Relaxed structures: GeSb2Te4

In GeSb2Te4, one Ge atom in 4 was replaced by Si, Fe or Co. All runs used one cell of 28 atoms, in which the atoms and the lattice relaxed.

Si substituting for Ge in GeSb2Te4 (R3m), 1 in 4, relaxed in rev-vdW-DF2 (VASP) (doubtful):
{"group": "R3m", "cell": {"a": 8.478, "c": 42.474}, "sites": [["Ge", "9b", 0.168, 0.336, 0.3293], ["Sb", "3a", 0, 0, 0.5142], ["Sb", "3a", 0, 0, 0.7513], ["Sb", "9b", 0.1667, 0.3335, 0.8488], ["Sb", "9b", 0.167, 0.3339, 0.0873], ["Si", "3a", 0, 0, 0.9955], ["Te", "3a", 0, 0, 0.1339], ["Te", "3a", 0, 0, 0.3788], ["Te", "3a", 0, 0, 0.6285], ["Te", "3a", 0, 0, 0.8898], ["Te", "9b", 0.0105, 0.5052, 0.6295], ["Te", "9b", 0.1668, 0.3336, 0.2228], ["Te", "9b", 0.1674, 0.3348, 0.4669], ["Te", "9b", 0.1687, 0.3375, 0.7113]]}

Fe substituting for Ge in GeSb2Te4 (R3m), 1 in 4, spin-polarized, relaxed in rev-vdW-DF2 (VASP):
{"group": "R3m", "cell": {"a": 8.443, "c": 42.151}, "sites": [["Fe", "3a", 0, 0, 0.0042], ["Ge", "9b", 0.0004, 0.5002, 0.0048], ["Sb", "3a", 0, 0, 0.2476], ["Sb", "3a", 0, 0, 0.484], ["Sb", "9b", 0.0005, 0.5003, 0.4843], ["Sb", "9b", 0.1673, 0.3345, 0.5803], ["Te", "3a", 0, 0, 0.1096], ["Te", "3a", 0, 0, 0.3722], ["Te", "3a", 0, 0, 0.622], ["Te", "3a", 0, 0, 0.866], ["Te", "9b", 0.0004, 0.5002, 0.1092], ["Te", "9b", 0.0017, 0.5009, 0.8667], ["Te", "9b", 0.0124, 0.5062, 0.6243], ["Te", "9b", 0.1748, 0.3497, 0.702]]}

Co substituting for Ge in GeSb2Te4 (R3m), 1 in 4, spin-polarized, relaxed in rev-vdW-DF2 (VASP):
{"group": "R3m", "cell": {"a": 8.389, "c": 42.068}, "sites": [["Co", "3a", 0, 0, 0.998], ["Ge", "9b", 0.0016, 0.5008, 0.9948], ["Sb", "3a", 0, 0, 0.5148], ["Sb", "3a", 0, 0, 0.7498], ["Sb", "9b", 0.0011, 0.5006, 0.7532], ["Sb", "9b", 0.1669, 0.3337, 0.8498], ["Te", "3a", 0, 0, 0.1341], ["Te", "3a", 0, 0, 0.3775], ["Te", "3a", 0, 0, 0.6277], ["Te", "3a", 0, 0, 0.8917], ["Te", "9b", 0.0276, 0.5138, 0.6319], ["Te", "9b", 0.1678, 0.3356, 0.2248], ["Te", "9b", 0.169, 0.338, 0.4665], ["Te", "9b", 0.1766, 0.3532, 0.7077]]}
